Relaxed structures: UNI

In a sheet of UNI, every U atom was replaced by Zr, Ce, W or Th. Each began in the structure of UNI, and the atoms and the in-plane lattice relaxed within its symmetry.

A sheet of UNI, spin-polarized, relaxed in PBEsol+U:
6
Lattice="3.9494 0 0 0 3.9494 0 0 0 19.3173" pbc="T T F"
I 1.975 0 6.551
U 0 1.975 8.519
N 0 0 9.659
N 1.975 1.975 9.659
U 1.975 0 10.798
I 0 1.975 12.766

A sheet of ZrNI, unstable to distortion according to a learned potential, relaxed in PBEsol:
6
Lattice="3.7651 0 0 0 3.7651 0 0 0 19.1413" pbc="T T F"
I 1.883 0 6.637
Zr 0 1.883 8.601
N 0 0 9.571
N 1.883 1.883 9.571
Zr 1.883 0 10.54
I 0 1.883 12.504

A sheet of ZrNI, unstable to distortion according to a learned potential, relaxed in PBEsol+U:
6
Lattice="3.765 0 0 0 3.765 0 0 0 19.1413" pbc="T T F"
I 1.882 0 6.637
Zr 0 1.882 8.601
N 0 0 9.571
N 1.882 1.882 9.571
Zr 1.882 0 10.54
I 0 1.882 12.504

A sheet of ZrNI, unstable to distortion according to a learned potential, relaxed in r2SCAN:
6
Lattice="3.8014 0 0 0 3.8014 0 0 0 19.1413" pbc="T T F"
I 1.901 0 6.596
Zr 0 1.901 8.604
N 0 0 9.571
N 1.901 1.901 9.571
Zr 1.901 0 10.537
I 0 1.901 12.545

A sheet of CeNI, relaxed in PBEsol:
6
Lattice="3.9598 0 0 0 3.9598 0 0 0 19.3259" pbc="T T F"
I 1.98 0 6.648
Ce 0 1.98 8.552
N 0 0 9.663
N 1.98 1.98 9.663
Ce 1.98 0 10.774
I 0 1.98 12.677

A sheet of CeNI, relaxed in PBEsol+U:
6
Lattice="3.9599 0 0 0 3.9599 0 0 0 19.3259" pbc="T T F"
I 1.98 0 6.648
Ce 0 1.98 8.552
N 0 0 9.663
N 1.98 1.98 9.663
Ce 1.98 0 10.774
I 0 1.98 12.678

A sheet of CeNI, relaxed in r2SCAN:
6
Lattice="4.0087 0 0 0 4.0087 0 0 0 19.3259" pbc="T T F"
I 2.004 0 6.597
Ce 0 2.004 8.556
N 0 0 9.663
N 2.004 2.004 9.663
Ce 2.004 0 10.77
I 0 2.004 12.729

A sheet of WNI, unstable to distortion according to a learned potential, relaxed in PBEsol:
6
Lattice="3.5474 0 0 0 3.5474 0 0 0 19.0675" pbc="T T F"
I 1.774 0 6.82
W 0 1.774 8.517
N 0 0 9.534
N 1.774 1.774 9.534
W 1.774 0 10.55
I 0 1.774 12.248

A sheet of WNI, unstable to distortion according to a learned potential, relaxed in PBEsol+U:
6
Lattice="3.5476 0 0 0 3.5476 0 0 0 19.0675" pbc="T T F"
I 1.774 0 6.819
W 0 1.774 8.517
N 0 0 9.534
N 1.774 1.774 9.534
W 1.774 0 10.55
I 0 1.774 12.249

A sheet of WNI, unstable to distortion according to a learned potential, relaxed in r2SCAN:
6
Lattice="3.5832 0 0 0 3.5832 0 0 0 19.0675" pbc="T T F"
I 1.792 0 6.779
W 0 1.792 8.528
N 0 0 9.534
N 1.792 1.792 9.534
W 1.792 0 10.539
I 0 1.792 12.289

A sheet of ThNI, relaxed in PBEsol:
6
Lattice="4.0685 0 0 0 4.0685 0 0 0 19.412" pbc="T T F"
I 2.034 0 6.617
Th 0 2.034 8.568
N 0 0 9.706
N 2.034 2.034 9.706
Th 2.034 0 10.844
I 0 2.034 12.795

A sheet of ThNI, relaxed in PBEsol+U:
6
Lattice="4.0685 0 0 0 4.0685 0 0 0 19.412" pbc="T T F"
I 2.034 0 6.617
Th 0 2.034 8.568
N 0 0 9.706
N 2.034 2.034 9.706
Th 2.034 0 10.844
I 0 2.034 12.795

A sheet of ZrNI, held on the lattice of UNI, relaxed in PBEsol:
6
Lattice="3.8474 0 0 0 3.8474 0 0 0 19.3173" pbc="T T F"
I 1.924 0 6.762
Zr 0 1.924 8.729
N 0 0 9.659
N 1.924 1.924 9.659
Zr 1.924 0 10.588
I 0 1.924 12.556

A sheet of ZrNI, held on the lattice of UNI, relaxed in PBEsol+U:
6
Lattice="3.9492 0 0 0 3.9492 0 0 0 19.3173" pbc="T T F"
I 1.975 0 6.807
Zr 0 1.975 8.784
N 0 0 9.659
N 1.975 1.975 9.659
Zr 1.975 0 10.534
I 0 1.975 12.51

A sheet of ZrNI, held on the lattice of UNI, relaxed in r2SCAN:
6
Lattice="3.9261 0 0 0 3.9261 0 0 0 19.3173" pbc="T T F"
I 1.963 0 6.736
Zr 0 1.963 8.751
N 0 0 9.659
N 1.963 1.963 9.659
Zr 1.963 0 10.567
I 0 1.963 12.582
